Relaxed structures: TiRhCu4

One point defect at a time was put into TiRhCu4: Ti vacancy; Rh vacancy; Ti-on-Rh antisite. The perfect cell has 24 atoms. Its lattice was held, and the atoms relaxed.

TiRhCu4 (F-43m), relaxed in PBEsol (GPAW):
{"group": "F-43m", "cell": {"a": 6.687}, "sites": [["Cu", "16e", 0.1249, 0.1249, 0.6249], ["Rh", "4c", 0.25, 0.25, 0.25], ["Ti", "4a", 0, 0, 0]]}

TiRhCu4 (F-43m), relaxed in SG4 (VASP):
{"group": "F-43m", "cell": {"a": 6.675}, "sites": [["Cu", "16e", 0.1248, 0.1248, 0.6248], ["Rh", "4c", 0.25, 0.25, 0.25], ["Ti", "4a", 0, 0, 0]]}

A neutral Ti vacancy in TiRhCu4 (F-43m), 24-atom cell, relaxed in r2SCAN (our DFT code):
{"group": "P-43m", "cell": {"a": 6.693}, "sites": [["Cu", "4e", 0.3741, 0.3741, 0.6259], ["Cu", "12i", 0.1235, 0.1235, 0.6268], ["Rh", "4e", 0.2598, 0.2598, 0.2598], ["Ti", "3c", 0, 0.5, 0.5]]}

A neutral Ti vacancy in TiRhCu4 (F-43m), 24-atom cell, relaxed in PBEsol (GPAW):
{"group": "P-43m", "cell": {"a": 6.687}, "sites": [["Cu", "4e", 0.3742, 0.3742, 0.6258], ["Cu", "12i", 0.1236, 0.1236, 0.6267], ["Rh", "4e", 0.2594, 0.2594, 0.2594], ["Ti", "3c", 0, 0.5, 0.5]]}

A neutral Ti vacancy in TiRhCu4 (F-43m), 24-atom cell, relaxed in SG4 (VASP):
{"group": "P-43m", "cell": {"a": 6.675}, "sites": [["Cu", "4e", 0.3743, 0.3743, 0.6257], ["Cu", "12i", 0.1237, 0.1237, 0.6266], ["Rh", "4e", 0.2591, 0.2591, 0.2591], ["Ti", "3c", 0, 0.5, 0.5]]}

A neutral Rh vacancy in TiRhCu4 (F-43m), 24-atom cell, relaxed in r2SCAN (our DFT code):
{"group": "P-43m", "cell": {"a": 6.693}, "sites": [["Cu", "4e", 0.3744, 0.3744, 0.3744], ["Cu", "12i", 0.1244, 0.1244, 0.3738], ["Rh", "3c", 0, 0.5, 0.5], ["Ti", "4e", 0.2598, 0.2598, 0.7402]]}

A neutral Rh vacancy in TiRhCu4 (F-43m), 24-atom cell, relaxed in PBEsol (GPAW):
{"group": "P-43m", "cell": {"a": 6.687}, "sites": [["Cu", "4e", 0.3745, 0.3745, 0.3745], ["Cu", "12i", 0.1245, 0.1245, 0.3739], ["Rh", "3c", 0, 0.5, 0.5], ["Ti", "4e", 0.2595, 0.2595, 0.7405]]}

A neutral Rh vacancy in TiRhCu4 (F-43m), 24-atom cell, relaxed in SG4 (VASP):
{"group": "P-43m", "cell": {"a": 6.675}, "sites": [["Cu", "4e", 0.3745, 0.3745, 0.3745], ["Cu", "12i", 0.1247, 0.1247, 0.3742], ["Rh", "3c", 0, 0.5, 0.5], ["Ti", "4e", 0.2592, 0.2592, 0.7408]]}

A neutral Ti-on-Rh antisite in TiRhCu4 (F-43m), 24-atom cell, relaxed in r2SCAN (our DFT code):
{"group": "P-43m", "cell": {"a": 6.693}, "sites": [["Cu", "4e", 0.3742, 0.3742, 0.3742], ["Cu", "12i", 0.1233, 0.1233, 0.3722], ["Rh", "3c", 0, 0.5, 0.5], ["Ti", "1a", 0, 0, 0], ["Ti", "4e", 0.262, 0.262, 0.738]]}

A neutral Ti-on-Rh antisite in TiRhCu4 (F-43m), 24-atom cell, relaxed in PBEsol (GPAW):
{"group": "P-43m", "cell": {"a": 6.687}, "sites": [["Cu", "4e", 0.3743, 0.3743, 0.3743], ["Cu", "12i", 0.1234, 0.1234, 0.3724], ["Rh", "3c", 0, 0.5, 0.5], ["Ti", "1a", 0, 0, 0], ["Ti", "4e", 0.2615, 0.2615, 0.7385]]}

A neutral Ti-on-Rh antisite in TiRhCu4 (F-43m), 24-atom cell, relaxed in SG4 (VASP):
{"group": "P-43m", "cell": {"a": 6.675}, "sites": [["Cu", "4e", 0.3743, 0.3743, 0.3743], ["Cu", "12i", 0.1236, 0.1236, 0.3727], ["Rh", "3c", 0, 0.5, 0.5], ["Ti", "1a", 0, 0, 0], ["Ti", "4e", 0.2613, 0.2613, 0.7387]]}
